Crystal record: Cd8Zn4Se3S5Te4 (P1)

This crystal was built from Cd2ZnSe2Te (Cm; itself made from CdSe by substitution) by replacing 62.5% of the Se by S in an ordered pattern.

How was it computed?
We optimised the atoms and lattice with plane-wave PBEsol in our DFT code. We then ran the hybrid HSE06@PBE (GPAW) on the result.

Computing times, on virtual CPUs of a shared Intel Xeon (Granite Rapids) server
Method | k-points | One run
PBEsol (our DFT code) | 3×3×2 | 3 min on 4 CPUs
r2SCAN (our DFT code) | 3×3×2 | 2.1 min on 2 CPUs
HSE06@PBE (GPAW) | 2×2×1 | not given
One run is the wall time to compute the 24-atom cell from scratch, at fixed geometry with those k-points, plus any analysis of its bands, orbitals and charges, which differs between methods.

Spin-orbit coupling is left out of the properties listed below, though the crystal holds Te. The formation energy's elemental references include the S8 molecule.

What does the calculation predict?
Property | Method and value
Band gap (eV) | PBEsol gives 0.64, HSE06@PBE gives 1.52
Formation energy (eV/atom) | PBEsol gives −0.532
Volume per atom (Å³) | PBEsol gives 26.44

In PBEsol the gap is direct in this ordered cell. The machine-learned potential PET-MAD-S 1.6 disagrees on the formation energy, giving −0.724 eV/atom. r2SCAN in our DFT code disagrees on the formation energy, giving −0.708 eV/atom.

What is known of its stability?
At 0 K, the machine-learned potential PET-MAD-S 1.6 finds no imaginary vibration at the zone centre.

Where are the atoms?
The crystal is triclinic (P1). Its primitive cell in extended XYZ format, in Å:
24
Lattice="-7.7555 2.1092 0.0184 -0.0015 8.4312 0.0014 2.6615 4.2135 -9.7104" pbc="T T T"
Zn -2.852 6.306 -5.642
Zn -2.627 10.553 -5.616
Zn 0.686 8.494 -5.831
Zn 0.741 4.152 -5.935
Se -6.71 6.319 -3.51
Se -4.805 10.548 -6.904
Se -0.472 6.321 -6.482
S -6.757 10.553 -3.511
S -4.851 6.308 -6.943
S -0.42 10.54 -6.505
S -1.242 6.342 -0.62
S -1.205 2.089 -0.657
Cd -5.419 8.513 -2.915
Cd -5.422 4.145 -2.857
Cd -4.694 8.384 -8.39
Cd -4.661 12.688 -8.418
Cd -0.7 6.32 -9.092
Cd -0.735 10.541 -9.03
Cd -1.083 8.415 -2.067
Cd -1.107 4.231 -2.011
Te -2.945 8.435 -4.139
Te -2.958 4.207 -4.102
Te -4.961 8.438 -0.158
Te -4.969 4.211 -0.111